Relaxed structures: ScAgSe2

In ScAgSe2, every Se atom was replaced by S or Te. Each began in the structure of ScAgSe2, and the atoms and the lattice relaxed within its symmetry.

ScAgSe2 (P-421m), relaxed in LDA (GPAW):
{"group": "P-42_1m", "cell": {"a": 6.296, "c": 4.078}, "sites": [["Ag", "2a", 0, 0, 0], ["Sc", "2c", 0, 0.5, 0.8186], ["Se", "4e", 0.2016, 0.7016, 0.3034]]}

ScAgSe2 (P-421m), relaxed in TM (VASP):
{"group": "P-42_1m", "cell": {"a": 6.483, "c": 4.042}, "sites": [["Ag", "2a", 0, 0, 0], ["Sc", "2c", 0, 0.5, 0.8156], ["Se", "4e", 0.2017, 0.7017, 0.3023]]}

ScAgS2 (P-421m), relaxed in LDA (GPAW):
{"group": "P-42_1m", "cell": {"a": 6.114, "c": 3.834}, "sites": [["Ag", "2a", 0, 0, 0], ["S", "4e", 0.2001, 0.7001, 0.2932], ["Sc", "2c", 0, 0.5, 0.8021]]}

ScAgS2 (P-421m), relaxed in TM (VASP):
{"group": "P-42_1m", "cell": {"a": 6.293, "c": 3.811}, "sites": [["Ag", "2a", 0, 0, 0], ["S", "4e", 0.1998, 0.6998, 0.2931], ["Sc", "2c", 0, 0.5, 0.7998]]}

ScAgTe2 (P-421m), relaxed in LDA (GPAW):
{"group": "P-42_1m", "cell": {"a": 6.56, "c": 4.541}, "sites": [["Ag", "2a", 0, 0, 0], ["Sc", "2c", 0, 0.5, 0.8247], ["Te", "4e", 0.2005, 0.7005, 0.3068]]}

ScAgTe2 (P-421m), relaxed in TM (VASP):
{"group": "P-42_1m", "cell": {"a": 6.761, "c": 4.497}, "sites": [["Ag", "2a", 0, 0, 0], ["Sc", "2c", 0, 0.5, 0.8232], ["Te", "4e", 0.2017, 0.7017, 0.3064]]}

ScAgS2 (P-421m), held on the lattice of ScAgSe2, relaxed in r2SCAN (VASP):
{"group": "P-42_1m", "cell": {"a": 6.584, "c": 4.053}, "sites": [["Ag", "2a", 0, 0, 0], ["S", "4e", 0.1906, 0.6906, 0.257], ["Sc", "2c", 0, 0.5, 0.772]]}

ScAgS2 (P-421m), held on the lattice of ScAgSe2, relaxed in PBEsol (VASP):
{"group": "P-42_1m", "cell": {"a": 6.401, "c": 4.092}, "sites": [["Ag", "2a", 0, 0, 0], ["S", "4e", 0.1946, 0.6946, 0.2655], ["Sc", "2c", 0, 0.5, 0.7908]]}

ScAgS2 (P-421m), held on the lattice of ScAgSe2, relaxed in LDA (GPAW):
{"group": "P-42_1m", "cell": {"a": 6.297, "c": 4.078}, "sites": [["Ag", "2a", 0, 0, 0], ["S", "4e", 0.1957, 0.6957, 0.2695], ["Sc", "2c", 0, 0.5, 0.7937]]}

ScAgS2 (P-421m), held on the lattice of ScAgSe2, relaxed in TM (VASP):
{"group": "P-42_1m", "cell": {"a": 6.484, "c": 4.043}, "sites": [["Ag", "2a", 0, 0, 0], ["S", "4e", 0.1941, 0.6941, 0.2701], ["Sc", "2c", 0, 0.5, 0.7849]]}
